Computed properties of In3GaAl4 (Pm)

This crystal was built from GaAl (Pm; itself made from Al by substitution) by replacing 75% of the Ga by In in an ordered pattern.

Structure relaxed by PBEsol in a DFT program. Relaxed separately: the machine-learned potential PET-OMat-S and r2SCAN.

Computing times, on virtual CPUs of a shared Intel Xeon (Granite Rapids) server
Method | k-points | One run
PBEsol | 7×12×4 | 2.2 min on 1 CPU
r2SCAN | 7×12×4 | 2.3 min on 1 CPU
PET-OMat-S | n/a | under 1 s on 1 CPU
One run is the wall time to compute the 8-atom cell from scratch, at fixed geometry with those k-points, plus any analysis of its bands, orbitals and charges, which differs between methods.

The density of states is a broadened average over interpolated bands, and can be 20% or more from the value at the Fermi level itself.

{"space_group": "Pm (No. 6)", "abc_angstrom": [5.222, 3.055, 10.331], "angles": [90, 102.27, 90], "sites": [["Al", "1a", 0.7334, 0, 0.2569], ["Al", "1b", 0.4724, 0.5, 0.0417], ["Al", "1b", 0.8418, 0.5, 0.7191], ["Al", "1b", 0.2052, 0.5, 0.2461], ["In", "1a", 0.9463, 0, 0.99], ["In", "1a", 0.3597, 0, 0.7779], ["In", "1a", 0.4683, 0, 0.4904], ["Ga", "1b", 0.9729, 0.5, 0.478]]}

Method | Formation energy (eV/atom) | Volume per atom (Å³) | Bulk modulus (GPa) | Density of states within 0.4 eV of E_F (states/eV per atom)
PBEsol | 0.111 | 20.13 | n/a | 0.40
PET-OMat-S | 0.124 | 21.18 | 47 | n/a
r2SCAN | 0.159 | 20.27 | n/a | 0.38

It has no band gap in PBEsol.

At 0 K, PET-OMat-S finds no imaginary vibration in a supercell of 64 atoms. In PBEsol it is unstable against its elements.